SrCaBiI (R3m)

This crystal was derived from SrCaAsI (R3m) by replacing As by Bi.

How was it computed?
VASP relaxed the cell in r2SCAN, with PBE PAW potentials (Ca_sv, Sr_sv, I, Bi_d), a 450 eV cutoff, Gaussian smearing of 0.02 eV. A copy was also relaxed with the hybrid HSE06 (VASP).

Computing times, on virtual CPUs of a shared Intel Xeon server
Method | k-points | One run
r2SCAN (VASP) | 8×8×8 | 4.3 min on 1 CPU
LAK (VASP) | 8×8×8 | 4.4 min on 2 CPUs
HSE12s (VASP) | 4×4×4 | 4.3 min on 16 CPUs
HSE06 (VASP) | 4×4×4 | 4.5 min on 16 CPUs
One run is the wall time to compute the 4-atom cell from scratch, at fixed geometry with those k-points, plus any analysis of its bands, orbitals and charges, which differs between methods. Semilocal runs correct the energies, forces and stresses of HSE12s (VASP) and HSE06 (VASP) for a coarse k-mesh, and a single run's time leaves them out.

Spin-orbit coupling is left out of the properties listed below, though the crystal holds Bi and I. The formation energy's elemental references include the I2 molecule. For the thermal conductivity, force constants were fitted to randomly displaced supercells, with k-meshes of their own, for the phonons' Boltzmann equation with three-phonon, four-phonon and isotope scattering. The crystal is perfect, ordered and at its 0 K volume, and conduction and scattering by electrons are left out. With r2SCAN or PBEsol, half of about 90 measured crystals came within a fifth and nine in ten within a factor of 2, not counting the softest and most anharmonic, for which no value is given. Heat that tunnels between modes is added, by Wigner's formula. Where no program gave Born charges under r2SCAN, PBEsol's were used, which in eleven tests changed a value by up to 4%. Where vibrations are sensitive to thermal motion, as here, PBEsol has typically come out a sixth too low. A random alloy can conduct several times less than an ordered one, and tens of times less if its masses differ widely. The HSE06 k-mesh is coarse, which can put its gap about 0.05 eV off.

Where are the atoms?
The crystal is trigonal (R3m). Its primitive cell in extended XYZ format, in Å:
4
Lattice="4.8065 0 0 -2.4032 -4.1625 0 0 2.775 -7.7415" pbc="T T T"
Ca 0 -2.775 -3.138
Bi 2.403 -1.388 -1.645
Sr 2.403 -1.388 -7.613
I 0 0 -5.364

What does the calculation predict?
Method | Band gap (eV) | Formation energy (eV/atom) | Volume per atom (Å³) | Mean lattice thermal conductivity at 300 K (W/(m K))
r2SCAN | 1.41 | −1.475 | 38.72 | 0.66
HSE06 | 1.65 | −1.365 | 38.92 | n/a

In r2SCAN the gap is indirect; the valence edge is mainly Bi p; the conduction edge is mainly Ca d and Sr d. PBEsol in the program VASP disagrees on the band gap, giving 0.92 eV. WC in the program ABINIT disagrees on the band gap, giving 0.98 eV. LMBJ in the program VASP has no result, as it failed a test of convergence.

What is known of its stability?
At 0 K, r2SCAN finds no imaginary vibration at the zone centre.